InGa3Al4P6As2 (Pm)

This crystal was built from Ga2Al2P3As (Pm; itself made from GaP by substitution) by replacing 25% of the Ga by In in an ordered pattern.

Structure relaxed by PBEsol in the program VASP. Also run on that structure: the hybrid HSE06@PBE (GPAW). Relaxed separately: the machine-learned potential PET-OMat-S+D3(BJ).

Computing times, on virtual CPUs of a shared server
Method | k-points | One run
PBEsol (VASP) | 4×7×2 | not given
HSE06@PBE (GPAW) | 2×4×1 | 96 s on 2 CPUs
PET-OMat-S+D3(BJ) | n/a | under 1 s on 1 CPU
One run is the wall time to compute the 16-atom cell from scratch, at fixed geometry with those k-points, plus any analysis of its bands, orbitals and charges, which differs between methods.

The HSE06@PBE k-mesh misses a band edge, which was reached by a step of 0.31 eV along the PBEsol bands. The formation energy's elemental references include orthorhombic P.

The crystal is monoclinic, Pm (No. 6), with a = 6.816 Å, b = 3.930 Å, c = 13.045 Å, β = 100.0°. Its sites are Al 1a (0.501, 0, 0.5011), 1b (0.260, 1/2, 0.2534), 1b (0.001, 1/2, 0.5035), 1a (0.741, 0, 0.2498); P 1a (0.188, 0, 0.5613), 1a (0.674, 0, 0.0656), 1a (0.934, 0, 0.8020), 1b (0.686, 1/2, 0.5603), 1a (0.439, 0, 0.3162), 1b (0.205, 1/2, 0.0702); In 1a (0.999, 0, 0.9991); Ga 1b (0.752, 1/2, 0.7441), 1b (0.500, 1/2, 0.0033), 1a (0.244, 0, 0.7454); As 1b (0.438, 1/2, 0.8124), 1b (0.938, 1/2, 0.3124).

Method | Band gap (eV) | Formation energy (eV/atom) | Volume per atom (Å³) | Bulk modulus (GPa)
PBEsol | 1.13 | −0.426 | 21.51 | n/a
HSE06@PBE | 1.93 | n/a | n/a | n/a
PET-OMat-S+D3(BJ) | n/a | −0.421 | 21.46 | 79

In PBEsol the gap is indirect; the valence edge is mainly P p and As p.

At 0 K, PET-OMat-S+D3(BJ) finds no imaginary vibration in a supercell of 64 atoms.